Relaxed structures: IrNi5Cu2

In IrNi5Cu2, a fraction x of the Cu atoms was replaced by Au. Every composition used one cell of 16 atoms with 4 of these sites, and the atoms and the lattice relaxed.

IrNi5Cu2 (Immm), spin-polarized, relaxed in PBEsol (VASP):
{"group": "Immm", "cell": {"a": 4.997, "b": 5.016, "c": 7.088}, "sites": [["Cu", "2c", 0, 0, 0.5], ["Cu", "2d", 0, 0.5, 0], ["Ir", "2b", 0, 0.5, 0.5], ["Ni", "2a", 0, 0, 0], ["Ni", "8k", 0.25, 0.25, 0.25]]}

IrNi5Au2 (Immm), spin-polarized, relaxed in PBEsol (VASP):
{"group": "Immm", "cell": {"a": 5.31, "b": 5.322, "c": 7.11}, "sites": [["Au", "2b", 0, 0.5, 0.5], ["Au", "2c", 0, 0, 0.5], ["Ir", "2d", 0, 0.5, 0], ["Ni", "2a", 0, 0, 0], ["Ni", "8k", 0.25, 0.25, 0.25]]}
